Relaxed structures: Zr2SbP

In Zr2SbP, every Sb atom was replaced by Sn or Pb. Each began in the structure of Zr2SbP, and the atoms and the lattice relaxed within its symmetry.

Zr2SbP (P63/mmc), relaxed in r2SCAN (VASP):
{"group": "P6_3/mmc", "cell": {"a": 3.843, "c": 13.321}, "sites": [["P", "2a", 0, 0, 0], ["Sb", "2c", "1/3", "2/3", 0.25], ["Zr", "4f", "1/3", "2/3", 0.6028]]}

Zr2SbP (P63/mmc), relaxed in PBEsol (GPAW):
{"group": "P6_3/mmc", "cell": {"a": 3.786, "c": 13.236}, "sites": [["P", "2a", 0, 0, 0], ["Sb", "2c", "1/3", "2/3", 0.25], ["Zr", "4f", "1/3", "2/3", 0.6028]]}

Zr2SbP (P63/mmc), relaxed in N12 (VASP):
{"group": "P6_3/mmc", "cell": {"a": 3.736, "c": 13.251}, "sites": [["P", "2a", 0, 0, 0], ["Sb", "2c", "1/3", "2/3", 0.25], ["Zr", "4f", "1/3", "2/3", 0.602]]}

Zr2SnP (P63/mmc), relaxed in PBEsol (GPAW):
{"group": "P6_3/mmc", "cell": {"a": 3.635, "c": 14.367}, "sites": [["P", "2a", 0, 0, 0], ["Sn", "2c", "1/3", "2/3", 0.25], ["Zr", "4f", "1/3", "2/3", 0.5995]]}

Zr2SnP (P63/mmc), relaxed in N12 (VASP):
{"group": "P6_3/mmc", "cell": {"a": 3.579, "c": 14.563}, "sites": [["P", "2a", 0, 0, 0], ["Sn", "2c", "1/3", "2/3", 0.25], ["Zr", "4f", "1/3", "2/3", 0.5984]]}

Zr2PbP (P63/mmc), relaxed in PBEsol (GPAW):
{"group": "P6_3/mmc", "cell": {"a": 3.651, "c": 14.64}, "sites": [["P", "2a", 0, 0, 0], ["Pb", "2c", "1/3", "2/3", 0.25], ["Zr", "4f", "1/3", "2/3", 0.5961]]}

Zr2PbP (P63/mmc), relaxed in N12 (VASP):
{"group": "P6_3/mmc", "cell": {"a": 3.602, "c": 14.937}, "sites": [["P", "2a", 0, 0, 0], ["Pb", "2c", "1/3", "2/3", 0.25], ["Zr", "4f", "1/3", "2/3", 0.5937]]}
